ScSbCo2O6 (R3)

The starting structure is that of ScSbNi2O6 (R3), with Ni replaced by Co.

VASP relaxed the atoms and the lattice in PBE+U, with PBE PAW potentials (O, Sc_sv, Co, Sb), a 520 eV cutoff, Gaussian smearing of 0.05 eV, U = 3.32 eV on Co d and 5×5×5 k-points along the computed cell's own vectors. r2SCAN was run once at that geometry, with no U, from the same starting spins. The spins are collinear and spin–orbit coupling is left out, so no moment has an orbital part. An atom's moment is the part within a sphere round it, so the atoms' moments needn't add up to the cell's. In a test, such moments on V to Ni lay typically 0.2 to 0.4 μB from measured ordered moments. In a test, a search of spin orders like the one below ended with antiparallel spins for three in four known antiferromagnets, and with parallel ones for seven in eight ferromagnets.

Computing times, on virtual CPUs of a shared server
Method | k-points | Work | Runs | Total CPU time
PBE+U (VASP) | 5×5×5 | 1 cell of 10 atoms, relaxed | 14 | 7.9 h
r2SCAN (VASP) | 5×5×5 | 1 cell of 10 atoms, fixed geometry | 1 | 48 min
A total includes any relaxation, mostly from another method's geometry, and further runs for band edges, spin states, other properties or references, whose cells and meshes can differ.

The PBE+U formation energy is against the pure elements, each relaxed by the same method but with no U on Co. It includes the fitted corrections of Wang et al. (2021) that the Materials Project uses: −0.687 eV for each O and −1.638 eV for each Co. In a test on known compounds, such values lay typically 0.05 eV per atom from measured enthalpies, and over 0.18 in one case of ten. It doesn't show whether the crystal is stable against other compounds.

Property | Method and value
Net spin moment of the 10-atom cell | PBE+U gives 0.00 μB, r2SCAN gives 0.00 μB
Formation energy | PBE+U gives −2.203 eV/atom
Volume | PBE+U gives 11.41 Å³ per atom

In PBE+U the state given has antiparallel spins that cancel, and a gap at the computed k-points. Its spins started with sizes of 0.6 μB on Co. The crystal was first relaxed from a start with parallel spins, and two other patterns of signs were then tried at that geometry. The lower lay 21 meV per atom of Co below the first state, so it was relaxed in its turn and is the one given. The first had parallel spins, with a net moment of 6.00 μB for this cell. An order that wasn't tried may lie lower. The relaxation kept the symmetry of the atoms and their starting spins. Any distortions of under 0.02 Å were then averaged out.

The crystal is trigonal, R3 (No. 146, hexagonal axes), with a = 5.276 Å, c = 14.195 Å. These and the sites are of the conventional cell, and the computed one has 10 atoms.

Element | Site | Position | Spin moment in PBE+U (μB) | Spin moment in r2SCAN (μB)
O | 9b | 0.3199, 0.0198, 0.0839 | 0.00 | 0.01
O | 9b | 0.3261, 0.3670, 0.2554 | 0.00 | −0.01
Sc | 3a | 0, 0, 0.1883 | −0.01 | −0.02
Co | 3a | 0, 0, 0.4728 | 2.70 | 2.65
Co | 3a | 0, 0, 0.9775 | −2.70 | −2.65
Sb | 3a | 0, 0, 0.6819 | 0.00 | 0.00